Relaxed structures: In2TeSe

The amount of Zn in strained In2TeSe was varied, by putting it in place of one In atom (next to 1 In and 3 Te) in cells of 28, 16 and 8 atoms. In each cell the atoms and the lattice normal to the strained plane relaxed.

In2TeSe (R3m), under -4.5% of biaxial strain in the (0001) plane (on the ordered crystal's own axes), relaxed in PBE+D3(BJ) (VASP):
{"group": "R3m", "cell": {"a": 3.995, "c": 26.229}, "sites": [["In", "3a", 0, 0, 0.8885], ["In", "3a", 0, 0, 0.9944], ["Se", "3a", 0, 0, 0.1716], ["Te", "3a", 0, 0, 0.3878]]}

Zn substituting for In (next to 1 In and 3 Te) in In2TeSe (R3m), under -4.5% of biaxial strain in the (0001) plane (on the ordered crystal's own axes), 7.14% Zn, relaxed in PBE+D3(BJ) (VASP):
{"group": "R3", "cell": {"a": 10.571, "c": 25.853}, "sites": [["In", "3a", 0, 0, 0.9583], ["In", "9b", 0.0498, 0.2397, 0.6369], ["In", "9b", 0.0516, 0.2419, 0.5294], ["In", "9b", 0.1422, 0.7153, 0.9706], ["In", "9b", 0.1426, 0.7175, 0.8631], ["Se", "3a", 0, 0, 0.687], ["Se", "9b", 0.0487, 0.2389, 0.354], ["Se", "9b", 0.1491, 0.7128, 0.6851], ["Te", "3a", 0, 0, 0.4689], ["Te", "9b", 0.0501, 0.2387, 0.1352], ["Te", "9b", 0.1489, 0.7113, 0.4697], ["Zn", "3a", 0, 0, 0.8579]]}

Zn substituting for In (next to 1 In and 3 Te) in In2TeSe (R3m), under -4.5% of biaxial strain in the (0001) plane (on the ordered crystal's own axes), 12.5% Zn, spin-polarized, relaxed in PBE+D3(BJ) (VASP):
{"group": "R3m", "cell": {"a": 7.991, "c": 25.656}, "sites": [["In", "3a", 0, 0, 0.3977], ["In", "9b", 0.1668, 0.3336, 0.8272], ["In", "9b", 0.1679, 0.3359, 0.719], ["Se", "3a", 0, 0, 0.6692], ["Se", "9b", 0.1717, 0.3435, 0.0044], ["Te", "3a", 0, 0, 0.8902], ["Te", "9b", 0.1716, 0.3432, 0.2205], ["Zn", "3a", 0, 0, 0.499]]}

Zn substituting for In (next to 1 In and 3 Te) in In2TeSe (R3m), under -4.5% of biaxial strain in the (0001) plane (on the ordered crystal's own axes), 25% Zn, relaxed in PBE+D3(BJ) (VASP):
8
Lattice="-3.9954 0 0 -1.9977 3.4601 0 -1.9977 -1.1534 -16.6504" pbc="T T T"
Te -3.995 0 -15.173
Se -3.995 2.307 -12.28
In -5.993 1.153 -10.937
Zn -5.993 1.153 -8.335
Te -3.995 2.307 -7.17
Se -1.998 1.153 -4.222
In -3.995 0 -2.912
In -3.995 0 -0.129
